Relaxed structures: GeSi4C5

One point defect at a time was put into GeSi4C5: C vacancy (site 3 of 5); Ge-on-C antisite (site 5 of 5). The perfect cell has 30 atoms. Its lattice was held, and the atoms relaxed.

A neutral C vacancy (site 3 of 5) in GeSi4C5 (Cm), 30-atom cell, spin-polarized, relaxed in PBE (GPAW):
29
Lattice="5.1946 -4.7047 -0.0011 5.1946 4.7047 -0.0011 -3.7792 0 6.6794" pbc="T T T"
Ge 5.763 -3.136 1.024
Ge 5.665 -0.007 0.991
Ge 5.665 3.143 0.991
C 2.43 -1.577 1.338
C 7.624 0.009 1.337
Si 2.852 -0.024 2.34
Si 2.852 3.16 2.34
Si 2.85 -3.136 2.354
C 4.702 0 2.742
C 4.702 3.137 2.742
C 4.689 -3.136 2.754
Si 5.181 -1.581 3.71
Si -0.014 0.013 3.711
Si 5.184 1.568 3.702
C 1.874 -3.136 3.989
C 1.876 0.009 3.985
C 1.876 3.127 3.985
Si 2.35 -1.573 4.978
Si 7.545 0.005 4.977
Si 2.357 1.568 4.972
C 4.226 1.568 5.347
C 4.218 -1.565 5.367
C -0.976 -0.003 5.368
Si -0.481 -1.579 6.335
Si 4.713 0.011 6.334
Si -0.474 1.568 6.349
C 1.382 -1.568 6.59
C 6.576 -0.001 6.589
C 1.391 1.568 6.599

A neutral Ge-on-C antisite (site 5 of 5) in GeSi4C5 (Cm), 30-atom cell, relaxed in PBE (GPAW):
30
Lattice="5.1946 -4.7047 -0.0011 5.1946 4.7047 -0.0011 -3.7792 0 6.6794" pbc="T T T"
Ge 5.807 0 0.761
Ge 5.627 -3.11 0.975
Ge 5.627 3.11 0.975
C 2.363 -1.595 1.342
C 7.709 0 1.314
C 2.363 1.595 1.342
Si 2.849 -3.137 2.344
Si 2.568 0 2.315
Si 2.849 3.137 2.344
C 4.696 -3.191 2.742
Ge 4.721 0 2.721
C 4.696 3.191 2.742
Si -0.046 0 3.728
Si 5.275 -1.792 3.848
Si 5.275 1.792 3.848
C 1.953 -3.11 4.004
C 1.818 0 4.034
C 1.953 3.11 4.004
Si 2.397 -1.571 4.964
Si 7.557 0 4.976
Si 2.397 1.571 4.964
C 4.243 -1.593 5.421
C -0.991 0 5.37
C 4.243 1.593 5.421
Si 4.768 0 6.325
Si -0.509 -1.544 6.366
Si -0.509 1.544 6.366
C 1.367 -1.589 6.52
C 1.367 1.589 6.52
C 6.606 0 6.583
